Relaxed structures: Co2NiAl5

Films of Co2NiAl5 with (100) faces were cut to different thicknesses. Each has the bulk's composition, and bare surfaces. The in-plane lattice was held at the bulk's, and all atoms relaxed.

Co2NiAl5 (I4mm), relaxed in PBEsol:
{"group": "I4mm", "cell": {"a": 3.953, "c": 12.713}, "sites": [["Al", "2a", 0, 0, 0.1262], ["Al", "4b", 0, 0.5, 0.2618], ["Al", "4b", 0, 0.5, 0.489], ["Co", "2a", 0, 0, 0.377], ["Co", "2a", 0, 0, 0.6206], ["Ni", "2a", 0, 0, 0.8746]]}

Co2NiAl5 (I4mm), relaxed in r2SCAN+rVV10:
{"group": "I4mm", "cell": {"a": 4.003, "c": 12.272}, "sites": [["Al", "2a", 0, 0, 0.127], ["Al", "4b", 0, 0.5, 0.2608], ["Al", "4b", 0, 0.5, 0.4899], ["Co", "2a", 0, 0, 0.3761], ["Co", "2a", 0, 0, 0.6218], ["Ni", "2a", 0, 0, 0.8739]]}

The (100) surface of Co2NiAl5 (I4mm), 4.0 Å film, relaxed in r2SCAN:
16
Lattice="4.0006 0 0 0 12.3628 0 0 0 14.9757" pbc="T T F"
Al 0 2.643 6.169
Al 2 4.456 6.165
Al 0 6.61 6.244
Al 0 9.38 6.499
Co 2 1.421 6.6
Ni 2 8.018 6.592
Al 0 12.304 6.695
Co 2 10.8 7.357
Co 0 4.619 7.619
Al 2 6.122 8.28
Ni 0 1.837 8.383
Co 0 7.602 8.376
Al 2 3.199 8.477
Al 2 0.428 8.731
Al 2 8.824 8.807
Al 0 10.638 8.811

The (100) surface of Co2NiAl5 (I4mm), 4.0 Å film, relaxed in PBEsol:
16
Lattice="3.9522 0 0 0 12.7219 0 0 0 14.9757" pbc="T T F"
Al 1.976 4.705 6.08
Al 0 2.719 6.174
Al 0 6.823 6.213
Co 1.976 1.373 6.6
Ni 1.976 8.225 6.615
Al 0 9.634 6.656
Al 0 12.64 6.692
Co 0 4.768 7.518
Co 1.976 11.129 7.457
Al 1.976 3.273 8.32
Al 1.976 6.279 8.284
Ni 0 1.864 8.36
Co 0 7.734 8.376
Al 1.976 0.462 8.763
Al 1.976 9.08 8.801
Al 0 11.066 8.895

The (100) surface of Co2NiAl5 (I4mm), 4.0 Å film, relaxed in r2SCAN+rVV10:
16
Lattice="4.0028 0 0 0 12.2741 0 0 0 14.9757" pbc="T T F"
Al 0 2.633 6.173
Al 2.001 4.441 6.183
Al 0 6.546 6.248
Al 0 9.313 6.477
Co 2.001 1.42 6.606
Ni 2.001 7.946 6.593
Al 0 12.213 6.656
Co 2.001 10.721 7.313
Co 0 4.584 7.663
Al 2.001 6.076 8.319
Ni 0 1.809 8.382
Co 0 7.557 8.37
Al 2.001 3.176 8.498
Al 2.001 0.409 8.728
Al 2.001 8.77 8.803
Al 0 10.578 8.793

The (100) surface of Co2NiAl5 (I4mm), 5.9 Å film, relaxed in r2SCAN:
24
Lattice="4.0006 0 0 0 12.3628 0 0 0 16.9515" pbc="T T F"
Al 2 4.564 6.144
Al 0 0.122 6.37
Al 0 2.928 6.407
Co 2 1.684 6.538
Al 0 6.262 6.465
Al 0 9.162 6.455
Ni 2 7.614 6.575
Co 2 10.884 6.996
Al 2 0.367 8.476
Ni 0 1.766 8.476
Al 2 3.149 8.476
Co 0 4.631 8.476
Al 2 6.102 8.476
Co 0 7.518 8.476
Al 2 8.982 8.476
Al 0 10.852 8.476
Co 2 10.884 9.956
Co 2 1.684 10.414
Ni 2 7.614 10.376
Al 0 2.928 10.544
Al 0 6.262 10.487
Al 0 9.162 10.497
Al 0 0.122 10.582
Al 2 4.564 10.807

The (100) surface of Co2NiAl5 (I4mm), 5.9 Å film, relaxed in PBEsol:
24
Lattice="3.9522 0 0 0 12.7219 0 0 0 16.9515" pbc="T T F"
Al 1.976 4.697 6.181
Al 0 0.134 6.375
Al 0 2.987 6.419
Al 0 6.47 6.474
Al 0 9.429 6.464
Co 1.976 1.697 6.565
Ni 1.976 7.87 6.599
Co 1.976 11.194 7.013
Al 1.976 0.355 8.476
Ni 0 1.786 8.476
Al 1.976 3.215 8.476
Co 0 4.777 8.476
Al 1.976 6.302 8.476
Co 0 7.758 8.476
Al 1.976 9.261 8.476
Al 0 11.169 8.476
Co 1.976 11.194 9.939
Co 1.976 1.697 10.387
Ni 1.976 7.87 10.353
Al 0 2.987 10.532
Al 0 6.47 10.477
Al 0 9.429 10.487
Al 0 0.134 10.577
Al 1.976 4.697 10.771

The (100) surface of Co2NiAl5 (I4mm), 5.9 Å film, relaxed in r2SCAN+rVV10:
24
Lattice="4.0028 0 0 0 12.2741 0 0 0 16.9515" pbc="T T F"
Al 2.001 4.532 6.137
Al 0 0.108 6.356
Al 0 2.905 6.404
Al 0 9.109 6.44
Co 2.001 1.667 6.538
Al 0 6.22 6.463
Ni 2.001 7.565 6.573
Co 2.001 10.805 6.989
Al 2.001 0.363 8.476
Ni 0 1.751 8.476
Al 2.001 3.13 8.476
Co 0 4.597 8.476
Al 2.001 6.058 8.476
Co 0 7.468 8.476
Al 2.001 8.918 8.476
Al 0 10.772 8.476
Co 2.001 10.805 9.963
Co 2.001 1.667 10.414
Ni 2.001 7.565 10.378
Al 0 2.905 10.547
Al 0 6.22 10.489
Al 0 9.109 10.511
Al 0 0.108 10.595
Al 2.001 4.532 10.815

The (100) surface of Co2NiAl5 (I4mm), 7.9 Å film, relaxed in r2SCAN:
32
Lattice="4.0006 0 0 0 12.3628 0 0 0 18.9272" pbc="T T F"
Al 0 0.014 6.26
Al 2 4.543 6.278
Al 0 9.302 6.271
Al 0 2.762 6.439
Al 0 6.448 6.422
Co 2 1.443 6.614
Ni 2 7.898 6.561
Co 2 10.85 6.793
Co 0 4.665 8.282
Al 2 2.986 8.43
Al 2 6.271 8.363
Al 0 10.807 8.423
Ni 0 1.528 8.523
Co 0 7.738 8.46
Al 2 9.161 8.52
Al 2 0.121 8.562
Al 0 2.979 10.407
Al 0 6.303 10.366
Ni 2 7.709 10.404
Co 2 1.556 10.467
Al 2 4.626 10.504
Al 0 9.168 10.497
Al 0 0.09 10.565
Co 2 10.847 10.646
Co 0 4.669 12.135
Co 0 7.625 12.313
Ni 0 1.717 12.366
Al 2 0.267 12.505
Al 2 8.943 12.488
Al 0 10.725 12.649
Al 2 3.121 12.657
Al 2 6.196 12.668

The (100) surface of Co2NiAl5 (I4mm), 7.9 Å film, relaxed in PBEsol:
32
Lattice="3.9522 0 0 0 12.7219 0 0 0 18.9272" pbc="T T F"
Al 0 9.636 6.323
Al 0 12.677 6.307
Al 1.976 4.698 6.355
Al 0 6.747 6.365
Al 0 2.772 6.452
Ni 1.976 8.219 6.572
Co 1.976 1.382 6.661
Co 1.976 11.159 6.903
Co 0 4.87 8.129
Al 1.976 6.522 8.309
Al 1.976 2.994 8.406
Ni 0 1.496 8.537
Co 0 7.965 8.465
Al 0 11.124 8.531
Al 1.976 0.103 8.625
Al 1.976 9.412 8.568
Al 0 6.464 10.302
Al 0 3.051 10.36
Al 1.976 4.763 10.396
Ni 1.976 7.856 10.39
Co 1.976 1.604 10.462
Al 0 9.355 10.521
Al 0 0.161 10.619
Co 1.976 11.231 10.799
Co 0 4.798 12.025
Co 0 7.743 12.267
Ni 0 1.858 12.356
Al 1.976 9.133 12.476
Al 1.976 0.386 12.563
Al 1.976 3.275 12.604
Al 1.976 6.316 12.621
Al 0 11.059 12.573

The (100) surface of Co2NiAl5 (I4mm), 7.9 Å film, relaxed in r2SCAN+rVV10:
32
Lattice="4.0028 0 0 0 12.2741 0 0 0 18.9272" pbc="T T F"
Al 0 0.013 6.244
Al 2.001 4.509 6.269
Al 0 9.235 6.254
Al 0 2.745 6.437
Al 0 6.396 6.423
Co 2.001 1.434 6.614
Ni 2.001 7.84 6.563
Co 2.001 10.774 6.781
Co 0 4.63 8.291
Al 2.001 2.974 8.432
Al 2.001 6.218 8.366
Al 0 10.729 8.409
Ni 0 1.518 8.522
Co 0 7.686 8.459
Al 2.001 9.099 8.522
Al 2.001 0.118 8.564
Al 0 2.962 10.405
Al 0 6.255 10.363
Ni 2.001 7.655 10.406
Co 2.001 1.549 10.468
Al 2.001 4.592 10.518
Al 0 9.111 10.495
Al 0 0.081 10.561
Co 2.001 10.767 10.636
Co 0 4.637 12.147
Co 0 7.571 12.314
Ni 0 1.703 12.364
Al 2.001 0.259 12.504
Al 2.001 8.882 12.49
Al 2.001 3.098 12.673
Al 2.001 6.15 12.684
Al 0 10.646 12.659

The (100) surface of Co2NiAl5 (I4mm), 9.9 Å film, relaxed in r2SCAN:
40
Lattice="4.0006 0 0 0 12.3628 0 0 0 20.9029" pbc="T T F"
Al 2 4.563 6.173
Al 0 0.02 6.325
Al 0 2.817 6.374
Al 0 6.4 6.424
Al 0 9.268 6.366
Co 2 1.525 6.544
Ni 2 7.833 6.574
Co 2 10.825 6.883
Al 2 3.058 8.371
Co 0 4.645 8.357
Al 2 6.195 8.351
Al 2 0.231 8.494
Ni 0 1.673 8.478
Co 0 7.617 8.491
Al 0 10.808 8.501
Al 2 9.067 8.552
Al 0 0.234 10.451
Co 2 1.659 10.451
Al 0 3.042 10.451
Al 2 4.614 10.451
Al 0 6.194 10.451
Ni 2 7.517 10.451
Al 0 9.037 10.451
Co 2 10.962 10.451
Al 2 0.231 12.409
Ni 0 1.673 12.425
Co 0 7.617 12.412
Al 2 9.067 12.35
Al 0 10.808 12.402
Al 2 3.058 12.532
Co 0 4.645 12.546
Al 2 6.195 12.552
Co 2 10.825 14.02
Ni 2 7.833 14.329
Co 2 1.525 14.359
Al 0 2.817 14.529
Al 0 6.4 14.479
Al 0 9.268 14.537
Al 0 0.02 14.578
Al 2 4.563 14.73

The (100) surface of Co2NiAl5 (I4mm), 9.9 Å film, relaxed in PBEsol:
40
Lattice="3.9522 0 0 0 12.7219 0 0 0 20.9029" pbc="T T F"
Al 1.976 4.71 6.154
Al 0 2.857 6.331
Al 0 6.63 6.386
Al 0 9.573 6.524
Al 0 12.711 6.459
Co 1.976 1.534 6.583
Ni 1.976 8.075 6.619
Co 1.976 11.133 7.122
Al 1.976 3.179 8.337
Co 0 4.784 8.283
Al 1.976 6.343 8.329
Ni 0 1.794 8.481
Co 0 7.756 8.499
Al 1.976 0.312 8.553
Al 1.976 9.261 8.616
Al 0 11.13 8.697
Al 0 0.393 10.451
Co 1.976 1.831 10.451
Al 0 3.177 10.451
Al 1.976 4.74 10.451
Al 0 6.311 10.451
Ni 1.976 7.617 10.451
Al 0 9.132 10.451
Co 1.976 11.308 10.451
Al 0 11.13 12.206
Al 1.976 0.312 12.35
Al 1.976 9.261 12.287
Ni 0 1.794 12.422
Co 0 7.756 12.404
Al 1.976 3.179 12.566
Co 0 4.784 12.62
Al 1.976 6.343 12.574
Co 1.976 11.133 13.781
Co 1.976 1.534 14.32
Ni 1.976 8.075 14.284
Al 0 9.573 14.379
Al 0 12.711 14.444
Al 0 6.63 14.517
Al 0 2.857 14.572
Al 1.976 4.71 14.749

The (100) surface of Co2NiAl5 (I4mm), 9.9 Å film, relaxed in r2SCAN+rVV10:
40
Lattice="4.0028 0 0 0 12.2741 0 0 0 20.9029" pbc="T T F"
Al 2.001 4.53 6.172
Al 0 0.02 6.294
Al 0 9.199 6.33
Al 0 2.799 6.379
Al 0 6.348 6.431
Co 2.001 1.51 6.545
Ni 2.001 7.777 6.569
Co 2.001 10.75 6.845
Al 2.001 3.031 8.376
Co 0 4.612 8.385
Al 2.001 6.159 8.358
Al 2.001 0.212 8.492
Ni 0 1.645 8.479
Co 0 7.581 8.488
Al 2.001 9.017 8.54
Al 0 10.728 8.466
Al 0 0.2 10.451
Co 2.001 1.627 10.451
Al 0 3.009 10.451
Al 2.001 4.581 10.451
Al 0 6.169 10.451
Ni 2.001 7.504 10.451
Al 0 9.009 10.451
Co 2.001 10.863 10.451
Al 2.001 0.212 12.411
Ni 0 1.645 12.424
Co 0 7.581 12.415
Al 2.001 9.017 12.363
Al 0 10.728 12.437
Al 2.001 3.031 12.527
Co 0 4.612 12.518
Al 2.001 6.159 12.545
Co 2.001 10.75 14.058
Ni 2.001 7.777 14.334
Co 2.001 1.51 14.358
Al 0 2.799 14.524
Al 0 6.348 14.472
Al 0 0.02 14.609
Al 0 9.199 14.573
Al 2.001 4.53 14.731
